Trigonal K4PbCSe from first principles

The starting structure is that of K4CdP2 (R-3m), with Cd replaced by Pb and P replaced by equal parts of C and Se in one ordered arrangement.

How was it computed?
PBE+D3(BJ): plane-wave DFT (VASP), gave the structure
HSE06@PBE: hybrid DFT (GPAW), at the PBE+D3(BJ) geometry

Computing times, on virtual CPUs of a shared server
Method | k-points | One run
PBE+D3(BJ) (VASP) | 6×6×6 | not given
r2SCAN (VASP) | 6×6×6 | not given
HSE06@PBE (GPAW) | 3×3×3 | 7.3 min on 2 CPUs
One run is the wall time to compute the 7-atom cell from scratch, at fixed geometry with those k-points, plus any analysis of its bands, orbitals and charges, which differs between methods.

A machine-learned potential finds that this structure, once disturbed, distorts and gains at least 48 meV per atom. The HSE06@PBE k-mesh misses a band edge, which was reached by a step of 0.22 eV along the PBE+D3(BJ) bands. Spin-orbit coupling is left out of the properties listed below, though the crystal holds Pb. The formation energy's elemental references include diamond-cubic C.

Where are the atoms?
data_K4PbCSe
_symmetry_space_group_name_H-M 'R3m'
_symmetry_Int_Tables_number 160
_cell_length_a 5.286
_cell_length_b 5.286
_cell_length_c 31.893
_cell_angle_alpha 90
_cell_angle_beta 90
_cell_angle_gamma 120
loop_
_atom_site_label
_atom_site_fract_x
_atom_site_fract_y
_atom_site_fract_z
C1 0 0 0.409
K1 0 0 0.0853
K2 0 0 0.3085
K3 0 0 0.7113
K4 0 0 0.899
Se1 0 0 0.6124
Pb1 0 0 0.4746

What is known of its stability?
At 0 K, the machine-learned potential PET-OMat-S+D3(BJ) finds it unstable against strain. In PBE+D3(BJ) it is unstable against its elements.

What does the calculation predict?
Method | Band gap (eV) | Formation energy (eV/atom) | Volume per atom (Å³) | Harmonic-mean electron mass (m_e)
PBE+D3(BJ) | 0.95 | 0.022 | 36.75 | 1.722
HSE06@PBE | 1.70 | n/a | n/a | n/a

In PBE+D3(BJ) the gap is nearly direct; the valence edge is mainly C p, Se p and Pb p; the conduction edge is mainly C p and Pb p.